Computed properties of Pt4Rh2NiAl7 (C2/m)

Pt4Rh2NiAl7 was modelled from Ru4Co2NiAl7 (C2/m; itself made from RuAl by substitution) by replacing Co by Rh, then replacing Ru by Pt.

r2SCAN: meta-GGA DFT (our DFT code), gave the structure
HSE06: hybrid DFT (our DFT code), relaxed for itself
PBEsol: plane-wave DFT (our DFT code), relaxed for itself
PET-OMat-S: machine-learned potential, relaxed for itself

Computing times, on virtual CPUs of a shared AMD EPYC server
Method | k-points | One run
r2SCAN (our DFT code) | 7×7×7 | 2.5 min on 1 CPU
r2SCAN (VASP) | 7×7×7 | not given
PBEsol (our DFT code) | 7×7×7 | 1.8 min on 1 CPU
r2SCAN+rVV10 (our DFT code) | 7×7×7 | 80 s on 1 CPU
HISS (our DFT code) | 7×7×7 | 2.1 min on 12 CPUs
HSE06 (our DFT code) | 7×7×7 | 74 s on 12 CPUs
PET-OMat-S | n/a | under 1 s on 1 CPU
One run is the wall time to compute the 14-atom cell from scratch, at fixed geometry with those k-points, plus any analysis of its bands, orbitals and charges, which differs between methods.

The properties listed below are for a state with no moment on Ni. HSE06 tends to make a metal's bands too wide and its moments too large, so a GGA is often nearer to measurement. The density of states is a broadened average over interpolated bands, and can be 20% or more from the value at the Fermi level itself.

The crystal is monoclinic (C2/m). Its primitive cell in POSCAR format:
Pt4Rh2NiAl7
1.0
0 -4.1161 0
-6.8208 2.058 -0.2139
-0.9943 2.058 -6.9011
Al Rh Ni Pt
7 2 1 4
Direct
0.4352 0.6506 0.2197
0.8656 0.7944 0.9368
0.2879 0.9298 0.6461
0.7121 0.0702 0.3539
0.1344 0.2056 0.0632
0.5648 0.3494 0.7803
0 0.5 0.5
0.3632 0.3004 0.426
0.6368 0.6996 0.574
0.5 0 0
0.0809 0.87 0.2918
0.9191 0.13 0.7082
0.7691 0.4063 0.1319
0.2309 0.5937 0.8681

Property | r2SCAN | HSE06 | PBEsol | PET-OMat-S
Formation energy (eV/atom) | −0.999 | −1.118 | −0.947 | −0.945
Volume per atom (Å³) | 13.78 | 13.71 | 13.69 | 14.10
Bulk modulus (GPa) | n/a | n/a | n/a | 167
Density of states within 0.4 eV of E_F (states/eV per atom) | 0.39 | 0.31 | 0.41 | n/a
Highest phonon at Γ (cm⁻¹) | n/a | n/a | 352 | 343

It has no band gap in r2SCAN. It has none in HISS or HSE06 either.

At 0 K, PBEsol finds almost no stiffness against one strain.